Relaxed structures: BiRuFe2O6

In BiRuFe2O6, every Bi atom was replaced by Sc or Ti. Each began in the structure of BiRuFe2O6, and the atoms and the lattice relaxed within its symmetry.

BiRuFe2O6 (R3), spin-polarized, unstable to distortion according to a learned potential, relaxed in PBEsol (SIESTA):
{"group": "R3", "cell": {"a": 5.317, "c": 13.934}, "sites": [["Bi", "3a", 0, 0, 0.0079], ["Fe", "3a", 0, 0, 0.2702], ["Fe", "3a", 0, 0, 0.7885], ["O", "9b", 0.0032, 0.6518, 0.5455], ["O", "9b", 0.0264, 0.4296, 0.0534], ["Ru", "3a", 0, 0, 0.4828]]}

TiRuFe2O6 (R3), spin-polarized, relaxed in PBEsol (SIESTA):
{"group": "R3", "cell": {"a": 4.989, "c": 14.039}, "sites": [["Fe", "3a", 0, 0, 0.212], ["Fe", "3a", 0, 0, 0.724], ["O", "9b", 0.006, 0.6945, 0.1124], ["O", "9b", 0.0079, 0.3556, 0.2816], ["Ru", "3a", 0, 0, 0.5227], ["Ti", "3a", 0, 0, 0.013]]}
